Relaxed structures: Be2SnGeP2As2

In Be2SnGeP2As2, every P atom was replaced by Sb or Bi. Each began in the structure of Be2SnGeP2As2, and the atoms and the lattice relaxed within its symmetry.

Be2SnGeP2As2 (C2), relaxed in r2SCAN (our DFT code):
{"group": "C2", "cell": {"a": 7.635, "b": 10.868, "c": 5.398, "beta": 134.94}, "sites": [["As", "4c", 0.2357, 0.495, 0.0297], ["Be", "2a", 0, 0.6322, 0], ["Be", "2b", 0, 0.8685, 0.5], ["Ge", "2b", 0, 0.3725, 0.5], ["P", "4c", 0.2157, 0.7549, 0.4512], ["Sn", "2a", 0, 0.1271, 0]]}

Be2SnGeP2As2 (C2), relaxed in SG4 (VASP):
{"group": "C2", "cell": {"a": 7.573, "b": 10.796, "c": 5.354, "beta": 134.93}, "sites": [["As", "4c", 0.2354, 0.4948, 0.0347], ["Be", "2a", 0, 0.6328, 0], ["Be", "2b", 0, 0.8676, 0.5], ["Ge", "2b", 0, 0.3725, 0.5], ["P", "4c", 0.2123, 0.7552, 0.4474], ["Sn", "2a", 0, 0.1272, 0]]}

Be2SnGeP2As2 (C2), relaxed in HISS (our DFT code):
{"group": "C2", "cell": {"a": 7.593, "b": 10.801, "c": 5.368, "beta": 134.95}, "sites": [["As", "4c", 0.236, 0.4951, 0.0274], ["Be", "2a", 0, 0.632, 0], ["Be", "2b", 0, 0.8687, 0.5], ["Ge", "2b", 0, 0.3723, 0.5], ["P", "4c", 0.218, 0.7548, 0.4538], ["Sn", "2a", 0, 0.1273, 0]]}

Be2SnGeSb2As2 (C2), relaxed in PBEsol (our DFT code):
{"group": "C2", "cell": {"a": 8.071, "b": 11.507, "c": 5.705, "beta": 134.92}, "sites": [["As", "4c", 0.2363, 0.4957, 0.024], ["Be", "2a", 0, 0.6126, 0], ["Be", "2b", 0, 0.8873, 0.5], ["Ge", "2b", 0, 0.3809, 0.5], ["Sb", "4c", 0.1998, 0.7546, 0.4377], ["Sn", "2a", 0, 0.1185, 0]]}

Be2SnGeSb2As2 (C2), relaxed in HSE06 (our DFT code):
{"group": "C2", "cell": {"a": 8.101, "b": 11.53, "c": 5.727, "beta": 134.93}, "sites": [["As", "4c", 0.2366, 0.4959, 0.0215], ["Be", "2a", 0, 0.6134, 0], ["Be", "2b", 0, 0.8863, 0.5], ["Ge", "2b", 0, 0.3813, 0.5], ["Sb", "4c", 0.204, 0.7544, 0.4422], ["Sn", "2a", 0, 0.1183, 0]]}

Be2SnGeSb2As2 (C2), relaxed in HISS (our DFT code):
{"group": "C2", "cell": {"a": 8.072, "b": 11.483, "c": 5.707, "beta": 134.94}, "sites": [["As", "4c", 0.2365, 0.4959, 0.0187], ["Be", "2a", 0, 0.6136, 0], ["Be", "2b", 0, 0.8861, 0.5], ["Ge", "2b", 0, 0.3815, 0.5], ["Sb", "4c", 0.2068, 0.7544, 0.4449], ["Sn", "2a", 0, 0.1182, 0]]}

Be2SnGeBi2As2 (C2), relaxed in PBEsol (our DFT code):
{"group": "C2", "cell": {"a": 8.165, "b": 11.805, "c": 5.765, "beta": 134.77}, "sites": [["As", "4c", 0.2173, 0.7458, 0.4542], ["Be", "2a", 0, 0.8538, 0], ["Be", "2b", 0, 0.6462, 0.5], ["Bi", "4c", 0.239, 0.0048, 0.0507], ["Ge", "2b", 0, 0.131, 0.5], ["Sn", "2a", 0, 0.3679, 0]]}

Be2SnGeBi2As2 (C2), relaxed in SG4 (VASP):
{"group": "C2", "cell": {"a": 8.146, "b": 11.77, "c": 5.751, "beta": 134.74}, "sites": [["As", "4c", 0.2171, 0.7456, 0.4534], ["Be", "2a", 0, 0.8539, 0], ["Be", "2b", 0, 0.6466, 0.5], ["Bi", "4c", 0.2391, 0.0049, 0.0521], ["Ge", "2b", 0, 0.1308, 0.5], ["Sn", "2a", 0, 0.3677, 0]]}

Be2SnGeBi2As2 (C2), relaxed in HSE06 (our DFT code):
{"group": "C2", "cell": {"a": 8.211, "b": 11.792, "c": 5.791, "beta": 134.83}, "sites": [["As", "4c", 0.2196, 0.746, 0.4568], ["Be", "2a", 0, 0.8552, 0], ["Be", "2b", 0, 0.6445, 0.5], ["Bi", "4c", 0.239, 0.0044, 0.0452], ["Ge", "2b", 0, 0.1316, 0.5], ["Sn", "2a", 0, 0.368, 0]]}

Be2SnGeBi2As2 (C2), relaxed in HISS (our DFT code):
{"group": "C2", "cell": {"a": 8.18, "b": 11.733, "c": 5.767, "beta": 134.83}, "sites": [["As", "4c", 0.222, 0.746, 0.459], ["Be", "2a", 0, 0.8556, 0], ["Be", "2b", 0, 0.6439, 0.5], ["Bi", "4c", 0.2388, 0.0044, 0.0419], ["Ge", "2b", 0, 0.1319, 0.5], ["Sn", "2a", 0, 0.3679, 0]]}
